Relaxed structures: SrCaSi

In SrCaSi, every Ca atom was replaced by Mg or Ba. Each began in the structure of SrCaSi, and the atoms and the lattice relaxed within its symmetry.

SrCaSi (P42/mmc), relaxed in LDA (VASP):
{"group": "P4_2/mmc", "cell": {"a": 5.13, "c": 7.233}, "sites": [["Ca", "2f", 0.5, 0.5, 0.25], ["Si", "2c", 0, 0.5, 0], ["Sr", "2e", 0, 0, 0.25]]}

SrMgSi (P42/mmc), unstable to distortion according to a learned potential, relaxed in LDA (VASP):
{"group": "P4_2/mmc", "cell": {"a": 4.926, "c": 7.004}, "sites": [["Mg", "2f", 0.5, 0.5, 0.25], ["Si", "2c", 0, 0.5, 0], ["Sr", "2e", 0, 0, 0.25]]}

SrBaSi (P42/mmc), relaxed in LDA (VASP):
{"group": "P4_2/mmc", "cell": {"a": 5.395, "c": 7.555}, "sites": [["Ba", "2f", 0.5, 0.5, 0.25], ["Si", "2c", 0, 0.5, 0], ["Sr", "2e", 0, 0, 0.25]]}
